Triclinic RbFeB3O6 from first principles

The starting structure is that of KZnB3O6 (P-1), with Zn replaced by Fe, and K replaced by Rb.

Method
VASP relaxed the atoms and the lattice in PBE+U, with PBE PAW potentials (B, O, Fe_pv, Rb_sv), a 520 eV cutoff, Gaussian smearing of 0.05 eV, U = 5.3 eV on Fe d and 4×4×4 k-points along the computed cell's own vectors. r2SCAN was run once at that geometry, with no U, from the same starting spins. The spins are collinear and spin–orbit coupling is left out, so no moment has an orbital part. An atom's moment is the part within a sphere round it, so the atoms' moments needn't add up to the cell's. In a test, such moments on V to Ni lay typically 0.2 to 0.4 μB from measured ordered moments. In a test, a search of spin orders like the one below ended with antiparallel spins for three in four known antiferromagnets, and with parallel ones for seven in eight ferromagnets.

Computing times, on virtual CPUs of a shared Intel Xeon server
Method | k-points | Work | Runs | Total CPU time
PBE+U (VASP) | 4×4×4 | 1 cell of 22 atoms, relaxed | 4 | 5 h
r2SCAN (VASP) | 4×4×4 | 1 cell of 22 atoms, fixed geometry | 1 | 95 min
A total includes any relaxation, mostly from another method's geometry, and further runs for band edges, spin states, other properties or references, whose cells and meshes can differ.

The PBE+U formation energy is against the pure elements, each relaxed by the same method but with no U on Fe. It includes the fitted corrections of Wang et al. (2021) that the Materials Project uses: −0.687 eV for each O and −2.256 eV for each Fe. In a test on known compounds, such values lay typically 0.05 eV per atom from measured enthalpies, and over 0.18 in one case of ten. It doesn't show whether the crystal is stable against other compounds.

Structure
The crystal is triclinic, P-1 (No. 2), with a = 7.129 Å, b = 7.131 Å, c = 7.312 Å, α = 75.1°, β = 63.1°, γ = 70.7°. These and the sites are of the conventional cell, and the computed one has 22 atoms.

Element | Site | Position | Spin moment in PBE+U (μB) | Spin moment in r2SCAN (μB)
B | 2i | 0.3360, 0.2458, 0.4206 | 0.01 | 0.01
B | 2i | 0.6804, 0.3091, 0.1439 | 0.01 | 0.01
B | 2i | 0.4996, 0.0931, 0.0916 | 0.01 | 0.01
O | 2i | 0.4109, 0.1291, 0.9295 | 0.02 | 0.05
O | 2i | 0.1749, 0.2804, 0.6070 | 0.03 | 0.06
O | 2i | 0.8452, 0.3987, 0.0789 | 0.04 | 0.08
O | 2i | 0.6716, 0.1946, 0.0240 | 0.00 | 0.00
O | 2i | 0.3301, 0.1314, 0.2965 | 0.00 | 0.00
O | 2i | 0.5132, 0.3347, 0.3424 | 0.00 | 0.00
Fe | 2i | 0.1631, 0.3225, 0.8671 | 3.74 | 3.63
Rb | 2i | 0.2009, 0.7393, 0.4289 | 0.00 | 0.00

Results
Property | Method and value
Net spin moment of the 22-atom cell | PBE+U gives 8.00 μB, r2SCAN gives 8.00 μB
Formation energy | PBE+U gives −2.583 eV/atom
Volume | PBE+U gives 14.10 Å³ per atom

In PBE+U the state given has parallel spins, and a gap at the computed k-points. Its spins started with sizes of 5 μB on Fe. The crystal was first relaxed from a start with parallel spins, and one other pattern of signs was then tried at that geometry. The first state is the one given. The other had antiparallel spins that cancel, and lay 3 meV per atom of Fe above it. So small a difference leaves the true order open. The relaxation kept the symmetry of the atoms and their starting spins. Any distortions of under 0.02 Å were then averaged out.